Crystal record: LuZr3N4 (Cmmm)

This crystal was built from YZr3N4 (Cmmm) by replacing Y by Lu.

Structure relaxed by r2SCAN in our DFT code. Relaxed separately: PBEsol (our DFT code) and the machine-learned potential MACE-MPA-0.

Computing times, on virtual CPUs of a shared AMD EPYC server
Method | k-points | One run
r2SCAN (our DFT code) | 7×7×11 | 56 s on 1 CPU
PBEsol (our DFT code) | 7×7×11 | 34 s on 1 CPU
rMS-RPBEl (VASP) | 7×7×11 | not given
revTPSS (VASP) | 7×7×11 | not given
HSE06 (our DFT code) | 6×6×9 | 66 s on 4 CPUs
MACE-MPA-0 | n/a | under 1 s on 1 CPU
One run is the wall time to compute the 8-atom cell from scratch, at fixed geometry with those k-points, plus any analysis of its bands, orbitals and charges, which differs between methods.

The resistivity is only the part that phonons cause in a perfect, ordered crystal, by the Boltzmann equation with harmonic phonons and no thermal expansion. In tests, half of 74 compounds measured 1.1 to 2 times r2SCAN's value, or 1.2 to 2.1 times PBEsol's, in part from their defects. A quarter measured more, carbides often several times as much, and a few about a third less than was computed. The mean over directions is the inverse of the mean conductivity, and is near a polycrystal's value. The density of states is a broadened average over interpolated bands, and can be 20% or more from the value at the Fermi level itself.

The crystal is orthorhombic (Cmmm). Its primitive cell in POSCAR format:
LuZr3N4
1.0
3.2674 -4.6135 0
3.2674 4.6135 0
0 0 3.2584
N Lu Zr
4 1 3
Direct
0.2548 0.2548 0.5
0.7452 0.7452 0.5
0.7483 0.2517 0
0.2517 0.7483 0
0 0 0
0.5 0.5 0
0 0.5 0.5
0.5 0 0.5

Formation energy (eV/atom): r2SCAN gives −1.988, PBEsol gives −1.948, MACE-MPA-0 gives −1.814
Volume per atom (Å³): r2SCAN gives 12.28, PBEsol gives 12.01, MACE-MPA-0 gives 12.34
Resistivity from phonons at 300 K (mean over directions), in μΩ cm: r2SCAN gives 17.8, PBEsol gives 14.0
Bulk modulus (GPa): PBEsol gives 250, MACE-MPA-0 gives 240
Density of states at E_F (states/eV per atom): r2SCAN gives 0.26, PBEsol gives 0.27

It has no band gap in r2SCAN, and the states at the Fermi level are mainly Zr d. It has none in HSE06 either.

At 0 K, r2SCAN finds no imaginary vibration in a supercell of 128 atoms.